Orthorhombic SrLaIr4Ge4 from first principles

This crystal was built from SrIr2Ge2 (I4/mmm) by replacing 50% of the Sr by Ca in an ordered pattern, then replacing Ca by La.

How was it computed?
Our DFT code relaxed the cell in PBEsol, with our DFT code's soft PAW datasets, plane waves to 420 eV, Gaussian smearing of 0.1 eV. A copy was also relaxed with the hybrid HISS (our DFT code) and the machine-learned potential MACE-MPA-0.

Computing times, on virtual CPUs of a shared AMD EPYC server
Method | k-points | One run
PBEsol (our DFT code) | 6×5×6 | 41 s on 1 CPU
r2SCAN (our DFT code) | 6×5×6 | 41 s on 1 CPU
r2SCAN+SOC (VASP) | 6×5×6 | not given
HISS (our DFT code) | 6×5×6 | 83 s on 6 CPUs
MACE-MPA-0 | n/a | under 1 s on 1 CPU
One run is the wall time to compute the 10-atom cell from scratch, at fixed geometry with those k-points, plus any analysis of its bands, orbitals and charges, which differs between methods.

HISS tends to make a metal's bands too wide and its moments too large, so a GGA is often nearer to measurement. HISS is a doubly range-separated hybrid on PBE, with exact exchange only at middle range. The density of states is a broadened average over interpolated bands, and can be 20% or more from the value at the Fermi level itself.

What does the calculation predict?
Property | Method and value
Formation energy (eV/atom) | PBEsol gives −0.724, MACE-MPA-0 gives −0.712
Volume per atom (Å³) | PBEsol gives 18.38, HISS gives 18.43, MACE-MPA-0 gives 19.24
Bulk modulus (GPa) | PBEsol gives 133, MACE-MPA-0 gives 101
Density of states at E_F (states/eV per atom) | PBEsol gives 0.36, HISS gives 0.26
Shear modulus (GPa) | PBEsol gives 81, MACE-MPA-0 gives 58
Debye temperature from elasticity (K) | PBEsol gives 330, MACE-MPA-0 gives 283

It has no band gap in PBEsol. It has none in HISS either. TM in the program VASP has no result, as its relaxation didn't settle in 14 steps.

What is known of its stability?
At 0 K, PBEsol finds no imaginary vibration at the zone centre.

Where are the atoms?
data_SrLaIr4Ge4
_symmetry_space_group_name_H-M 'Cmmm'
_symmetry_Int_Tables_number 65
_cell_length_a 5.894
_cell_length_b 10.575
_cell_length_c 5.898
_cell_angle_alpha 90
_cell_angle_beta 90
_cell_angle_gamma 90
loop_
_atom_site_label
_atom_site_fract_x
_atom_site_fract_y
_atom_site_fract_z
Ge1 0 0.1259 0.5
Ge2 0 0.3732 0
La1 0 0 0
Sr1 0 0.5 0.5
Ir1 0.25 0.25 0.2501